Relaxed structures: PdAu6Sn

One point defect at a time was put into PdAu6Sn: Au vacancy (site 2 of 2); Pd-on-Au antisite (site 2 of 2). The perfect cell has 24 atoms. Its lattice was held, and the atoms relaxed.

A neutral Au vacancy (site 2 of 2) in PdAu6Sn (P-6m2), 24-atom cell, relaxed in r2SCAN:
23
Lattice="-5.8365 0 4.8168 2.9182 -5.0545 4.8168 2.9182 5.0545 4.8168" pbc="T T T"
Au -0.055 -1.586 2.402
Au 1.346 0.841 2.415
Au 1.451 -2.582 4.827
Au -1.416 -2.544 4.815
Au -2.875 0.035 4.807
Pd 0.02 -0.017 4.833
Au 1.469 2.522 4.817
Sn 2.813 -1.814 7.19
Sn -2.957 -1.663 7.225
Au -0.032 -1.666 7.23
Au 4.337 0.726 7.236
Au 1.472 0.832 7.236
Au -1.379 0.935 7.214
Au -2.903 3.363 7.214
Sn 0.06 3.525 7.26
Au -1.423 -2.556 9.635
Au 1.461 -2.573 9.558
Au -2.909 0.018 9.596
Pd 0.018 -0.01 9.634
Pd -2.894 5.046 9.618
Au 2.959 0.022 9.709
Au -1.47 2.51 9.672
Au 1.427 0.86 12.037

A neutral Au vacancy (site 2 of 2) in PdAu6Sn (P-6m2), 24-atom cell, relaxed in PBEsol:
23
Lattice="-5.7896 0 4.7612 2.8948 -5.0139 4.7612 2.8948 5.0139 4.7612" pbc="T T T"
Au -0.039 -1.586 2.376
Au 1.354 0.827 2.385
Au -2.854 0.043 4.749
Au -1.447 2.47 4.714
Au 1.431 -2.564 4.773
Au -1.41 -2.522 4.761
Pd 0.017 -0.016 4.774
Au 1.465 2.497 4.761
Sn 2.796 -1.802 7.119
Sn -2.925 -1.654 7.142
Au -0.025 -1.651 7.148
Au 4.312 0.744 7.147
Au -1.383 0.908 7.137
Au 1.45 0.832 7.151
Sn 0.064 3.493 7.165
Au -1.416 -2.532 9.522
Au -2.89 0.014 9.5
Pd 0.015 -0.008 9.522
Au -1.457 2.496 9.545
Pd -2.872 5.008 9.51
Au 2.927 0.018 9.57
Au 0.005 -1.671 11.894
Au 1.417 0.847 11.897

A neutral Pd-on-Au antisite (site 2 of 2) in PdAu6Sn (P-6m2), 24-atom cell, relaxed in r2SCAN:
24
Lattice="-5.8365 0 4.8168 2.9182 -5.0545 4.8168 2.9182 5.0545 4.8168" pbc="T T T"
Au -0.008 -1.63 2.407
Au 1.408 0.822 2.41
Au 1.435 -2.558 4.817
Au -2.904 0.036 4.817
Pd 0.005 -0.001 4.825
Au -1.465 2.504 4.815
Au 1.491 2.509 4.817
Pd 1.438 -4.2 7.225
Sn 2.864 -1.77 7.223
Sn -2.935 -1.675 7.225
Au -0.025 -1.668 7.229
Au 1.459 0.824 7.228
Au -1.411 0.865 7.231
Sn 0.046 3.459 7.227
Au -1.441 -2.538 9.644
Au -2.912 0.01 9.631
Pd 0.011 -0.006 9.634
Au 2.935 0.017 9.636
Au -1.464 2.516 9.636
Au 1.477 2.517 9.623
Pd -2.915 5.051 9.626
Au 0.016 -1.675 12.039
Au -1.454 0.79 12.036
Au 1.432 0.856 12.038

A neutral Pd-on-Au antisite (site 2 of 2) in PdAu6Sn (P-6m2), 24-atom cell, relaxed in PBEsol:
24
Lattice="-5.7896 0 4.7612 2.8948 -5.0139 4.7612 2.8948 5.0139 4.7612" pbc="T T T"
Au -0.004 -1.622 2.378
Au 1.403 0.815 2.383
Au 1.421 -2.536 4.762
Au -2.883 0.037 4.761
Pd 0.002 -0.001 4.766
Au -1.457 2.485 4.763
Au 1.478 2.489 4.761
Pd 1.438 -4.173 7.142
Sn -2.907 -1.664 7.142
Au -0.017 -1.657 7.146
Sn 2.847 -1.748 7.142
Au 1.44 0.82 7.144
Au -1.408 0.85 7.147
Sn 0.042 3.422 7.141
Au -1.43 -2.517 9.53
Au -2.89 0.012 9.524
Pd 0.008 -0.005 9.522
Au 2.909 0.02 9.521
Au -1.455 2.497 9.521
Au 1.465 2.497 9.514
Au 0.009 -1.657 11.901
Au -1.44 0.794 11.898
Au 1.427 0.844 11.899
Pd 0.002 -0.001 14.279
